Lu4PtAuAg2 (R-3m)

The starting structure is that of Lu2PtAg (Fm-3m), with half of the Pt replaced by Au in one ordered arrangement.

How was it computed?
Structure relaxed by PBEsol in the program VASP. Relaxed separately: the machine-learned potential PET-OMAD-S.

Computing times, on virtual CPUs of a shared server
Method | k-points | One run
PBEsol (VASP) | 9×9×9 | 2.7 min on 4 CPUs
r2SCAN (VASP) | 9×9×9 | 6.8 min on 4 CPUs
PET-OMAD-S | n/a | under 1 s on 1 CPU
One run is the wall time to compute the 8-atom cell from scratch, at fixed geometry with those k-points, plus any analysis of its bands, orbitals and charges, which differs between methods.

The density of states is a broadened average over interpolated bands, and can be 20% or more from the value at the Fermi level itself. The k-mesh alone can make changes of about 3% in the density of states, so its trend here is hardly resolved.

Where are the atoms?
The crystal is trigonal (R-3m). Its primitive cell in fractional coordinates:
a, b, c = 4.883, 4.883, 8.452 Å; α, β, γ = 90°, 106.79°, 120°
Ag 0.5044 0.7522 0.2566
Ag 0.4956 0.2478 0.7434
Lu 0.7453 0.3727 0.118
Lu 0.2446 0.1223 0.3669
Lu 0.7554 0.8777 0.6331
Lu 0.2547 0.6273 0.882
Pt 0 0 0
Au 0 0.5 0.5

What does the calculation predict?
Property | Method and value
Formation energy (eV/atom) | PBEsol gives −0.748, PET-OMAD-S gives −0.729
Volume per atom (Å³) | PBEsol gives 20.57, PET-OMAD-S gives 20.87
Bulk modulus (GPa) | PET-OMAD-S gives 97
Density of states at E_F (states/eV per atom) | PBEsol gives 0.53

It has no band gap in PBEsol.

What is known of its stability?
At 0 K, PET-OMAD-S finds no imaginary vibration in a supercell of 64 atoms.